Orthorhombic PbCuOS from first principles

PbCuOS was modelled from CaCuOS (Pmmm; itself made from CaCuO2 by substitution) by replacing Ca by Pb.

Structure relaxed by PBE in the program VASP. Also run on that structure: r2SCAN (VASP). Relaxed separately: the machine-learned potential SevenNet-0.

Computing times, on virtual CPUs of a shared server
Method | k-points | One run
PBE (VASP) | 9×9×8 | 2.9 min on 1 CPU
r2SCAN (VASP) | 9×9×8 | 4 min on 4 CPUs
SevenNet-0 | n/a | under 1 s on 1 CPU
One run is the wall time to compute the 4-atom cell from scratch, at fixed geometry with those k-points, plus any analysis of its bands, orbitals and charges, which differs between methods.

A machine-learned potential finds that this structure, once disturbed, distorts and gains at least 152 meV per atom. The density of states is a broadened average over interpolated bands, and can be 20% or more from the value at the Fermi level itself. The formation energy's elemental references include the S8 molecule. The Fermi velocity is from interpolated bands, which at times puts it 10 to 20% too low.

The crystal is orthorhombic, Pmmm (No. 47), with a = 3.942 Å, b = 4.133 Å, c = 4.519 Å. Its sites are O 1e (0, 1/2, 0); S 1c (0, 0, 1/2); Pb 1h (1/2, 1/2, 1/2); Cu 1a (0, 0, 0).

At 0 K, local-orbital PBEsol in the program SIESTA finds it unstable, with imaginary vibration at the zone centre (down to 148i cm⁻¹).

Property | Method and value
Formation energy (eV/atom) | PBE gives −0.317, SevenNet-0 gives −0.320
Volume per atom (Å³) | PBE gives 18.40, SevenNet-0 gives 17.67
Density of states at E_F (states/eV per atom) | PBE gives 0.38, r2SCAN gives 0.33
Highest phonon at Γ (cm⁻¹) | SevenNet-0 gives 371
Mean Fermi velocity (10⁵ m/s) | PBE gives 4.8, r2SCAN gives 5.4

It has no band gap in PBE, and the states at the Fermi level are mainly S p, O p and Cu d.